Relaxed structures: CsY

The outermost plane of Cs on both faces of a (10-10) film of CsY was replaced by Na, K or Rb. The film has 14 atoms in its cell. They relaxed, at the in-plane lattice that an earlier step gave it.

A (10-10) film of CsY, about 8 Å thick, relaxed in PBEsol (GPAW):
14
Lattice="21.4012 0 0 0 3.7256 0 0 0 19.4621" pbc="T T F"
Cs 7.839 1.863 5.586
Cs 13.176 0 6.256
Y 16.936 1.863 7.226
Y 4.013 0 7.49
Cs 21.285 1.863 8.347
Y 10.756 1.863 9.356
Cs 7.134 0 9.731
Y 17.834 0 9.731
Y 3.512 1.863 10.106
Cs 14.384 1.863 11.115
Y 10.254 0 11.972
Y 18.733 1.863 12.236
Cs 1.092 0 13.206
Cs 6.429 1.863 13.876

A (10-10) film of CsY, about 8 Å thick, with Na for the outermost Cs, relaxed in PBEsol (GPAW):
14
Lattice="21.4012 0 0 0 3.7256 0 0 0 21.279" pbc="T T F"
Cs 0.104 1.863 6.635
Cs 13.453 0 7.219
Na 4.17 1.863 7.728
Y 17.526 1.863 8.056
Y 2.109 0 10.125
Y 20.595 1.863 10.477
Cs 7.134 0 10.639
Y 17.834 0 10.639
Y 15.074 1.863 10.802
Y 12.159 0 11.154
Y 18.142 1.863 13.223
Na 10.098 1.863 13.551
Cs 0.815 0 14.06
Cs 14.164 1.863 14.644

A (10-10) film of CsY, about 8 Å thick, with K for the outermost Cs, relaxed in PBEsol (GPAW):
14
Lattice="21.4012 0 0 0 3.7256 0 0 0 21.279" pbc="T T F"
K 7.782 1.863 6.759
Cs 13.095 0 7.168
Y 16.885 1.863 8.151
Y 4.092 0 8.359
Cs 21.303 1.863 9.23
Y 10.736 1.863 10.299
Cs 7.134 0 10.639
Y 17.834 0 10.639
Y 3.531 1.863 10.98
Cs 14.366 1.863 12.049
Y 10.175 0 12.92
Y 18.784 1.863 13.128
Cs 1.172 0 14.111
K 6.486 1.863 14.52

A (10-10) film of CsY, about 8 Å thick, with Rb for the outermost Cs, relaxed in PBEsol (GPAW):
14
Lattice="21.4012 0 0 0 3.7256 0 0 0 21.279" pbc="T T F"
Rb 7.772 1.863 6.608
Cs 13.106 0 7.106
Y 16.867 1.863 8.16
Y 4.03 0 8.405
Cs 21.286 1.863 9.244
Y 10.77 1.863 10.257
Cs 7.134 0 10.639
Y 17.834 0 10.639
Y 3.497 1.863 11.022
Cs 14.383 1.863 12.035
Y 10.237 0 12.874
Y 18.802 1.863 13.119
Cs 1.161 0 14.173
Rb 6.495 1.863 14.671
